Relaxed structures: MnFe2Al

One point defect at a time was put into MnFe2Al: Al vacancy; Fe vacancy. The perfect cell has 32 atoms. Its lattice was held, and the atoms relaxed.

MnFe2Al (R-3m), spin-polarized, relaxed in LDA (VASP):
{"group": "R-3m", "cell": {"a": 3.924, "c": 9.575}, "sites": [["Al", "3a", 0, 0, 0], ["Fe", "6c", 0, 0, 0.2502], ["Mn", "3b", 0, 0, 0.5]]}

A neutral Al vacancy in MnFe2Al (R-3m), 32-atom cell, spin-polarized, relaxed in LDA (VASP):
{"group": "R-3m", "cell": {"a": 7.849, "c": 19.15}, "sites": [["Al", "3b", 0, 0, 0.5], ["Al", "9d", 0, 0.5, 0.5], ["Al", "9e", 0, 0.5, 0], ["Fe", "6c", 0, 0, 0.1194], ["Fe", "6c", 0, 0, 0.3746], ["Fe", "18h", 0, 0.5, 0.1251], ["Fe", "18h", 0.0117, 0.5058, 0.6268], ["Mn", "6c", 0, 0, 0.2498], ["Mn", "18h", 0.0055, 0.5028, 0.7488]]}

A neutral Fe vacancy in MnFe2Al (R-3m), 32-atom cell, spin-polarized, relaxed in LDA (VASP):
{"group": "R3m", "cell": {"a": 7.849, "c": 19.15}, "sites": [["Al", "3a", 0, 0, 0.0075], ["Al", "3a", 0, 0, 0.4997], ["Al", "9b", 0.001, 0.5005, 0], ["Al", "9b", 0.177, 0.3541, 0.8309], ["Fe", "3a", 0, 0, 0.3749], ["Fe", "3a", 0, 0, 0.6253], ["Fe", "3a", 0, 0, 0.8747], ["Fe", "9b", 0.0018, 0.5009, 0.6245], ["Fe", "9b", 0.0035, 0.5018, 0.374], ["Fe", "9b", 0.1676, 0.3352, 0.4589], ["Fe", "9b", 0.1688, 0.3377, 0.2089], ["Mn", "3a", 0, 0, 0.2496], ["Mn", "3a", 0, 0, 0.7511], ["Mn", "9b", 0.0045, 0.5023, 0.7505], ["Mn", "9b", 0.168, 0.336, 0.583]]}
